Orthorhombic CaLaPt from first principles

CaLaPt was modelled from CaLaNi (Cmcm) by replacing Ni by Pt.

How was it computed?
The geometry is from r2SCAN (500 eV cutoff) under symmetry constraints. Values from the hybrid HSE06, PBEsol and the machine-learned potential SevenNet-l3i5 follow a separate relaxation.

Computing times, on virtual CPUs of a shared AMD EPYC server
Method | k-points | One run
r2SCAN | 9×9×9 | 2.4 min on 1 CPU
PBEsol | 9×9×9 | 76 s on 1 CPU
r2SCAN+rVV10 | 9×9×9 | 2 min on 1 CPU
HSE06 | 7×7×7 | 98 s on 8 CPUs
SevenNet-l3i5 | n/a | under 1 s on 1 CPU
One run is the wall time to compute the 6-atom cell from scratch, at fixed geometry with those k-points, plus any analysis of its bands, orbitals and charges, which differs between methods.

HSE06 tends to make a metal's bands too wide and its moments too large, so a GGA is often nearer to measurement. The density of states is a broadened average over interpolated bands, and can be 20% or more from the value at the Fermi level itself.

What does the calculation predict?
Formation energy (eV/atom): r2SCAN gives −0.845, HSE06 gives −0.862, PBEsol gives −0.730, SevenNet-l3i5 gives −0.798
Volume per atom (Å³): r2SCAN gives 31.43, HSE06 gives 31.71, PBEsol gives 30.12, SevenNet-l3i5 gives 31.06
Bulk modulus (GPa): PBEsol gives 42, SevenNet-l3i5 gives 39
Density of states at E_F (states/eV per atom): r2SCAN gives 0.79, HSE06 gives 0.64, PBEsol gives 0.82
Shear modulus (GPa): PBEsol gives 17, SevenNet-l3i5 gives 12
Debye temperature from elasticity (K): PBEsol gives 167, SevenNet-l3i5 gives 141
Highest phonon at Γ (cm⁻¹): r2SCAN gives 180, HSE06 gives 173, PBEsol gives 181, SevenNet-l3i5 gives 160

It has no band gap in r2SCAN. It has none in HSE06 either.

What is known of its stability?
At 0 K, r2SCAN finds no imaginary vibration at the zone centre.

Where are the atoms?
Orthorhombic, Cmcm (No. 63), with a = 4.001 Å, b = 21.504 Å, c = 4.384 Å
Ca 4c (0, 0.1905, 3/4)
Pt 4c (0, 0.0505, 3/4)
La 4c (0, 0.5704, 1/4)